Crystal record: Pd2PtNi5 (P4/mmm)

Pd2PtNi5 was built from Mn2PtNi5 (P4/mmm; itself made from MnNi3 by substitution) by replacing Mn by Pd.

Structure relaxed by PBEsol in our DFT code. Also run on that structure: LAK (VASP). Relaxed separately: the machine-learned potential SevenNet-l3i5.

Computing times, on virtual CPUs of a shared Intel Xeon (Granite Rapids) server
Method | k-points | One run
PBEsol (our DFT code) | 7×7×10 | 2.4 min on 2 CPUs
LAK (VASP) | 7×7×10 | not given
SevenNet-l3i5 | n/a | under 1 s on 1 CPU
One run is the wall time to compute the 8-atom cell from scratch, at fixed geometry with those k-points, plus any analysis of its bands, orbitals and charges, which differs between methods.

The density of states is a broadened average over interpolated bands, and can be 20% or more from the value at the Fermi level itself. Bulk Pd2PtNi5 was computed with parallel spins. At its relaxed geometry under PBEsol, the lower of two antiparallel starts ends about 35 meV per magnetic atom higher, and no other order was tried.

Property | PBEsol | SevenNet-l3i5 | LAK
Formation energy (eV/atom) | 0.015 | 0.001 | n/a
Spin moment per atom (μB) | 0.55 | n/a | 0.69
Volume per atom (Å³) | 12.15 | 12.83 | n/a
Bulk modulus (GPa) | n/a | 186 | n/a
Density of states at E_F (states/eV per atom) | 1.59 | n/a | 1.04

It has no band gap in PBEsol, and the states at the Fermi level are mainly Ni d.

At 0 K, SevenNet-l3i5 finds no imaginary vibration in a supercell of 64 atoms.

The crystal is tetragonal (P4/mmm). Its primitive cell in extended XYZ format, in Å:
8
Lattice="5.2365 0 0 0 5.2365 0 0 0 3.5454" pbc="T T T"
Pd 0 2.618 0
Pd 2.618 0 0
Ni 3.97 3.97 1.773
Ni 0 0 0
Ni 1.267 3.97 1.773
Ni 1.267 1.267 1.773
Ni 3.97 1.267 1.773
Pt 2.618 2.618 0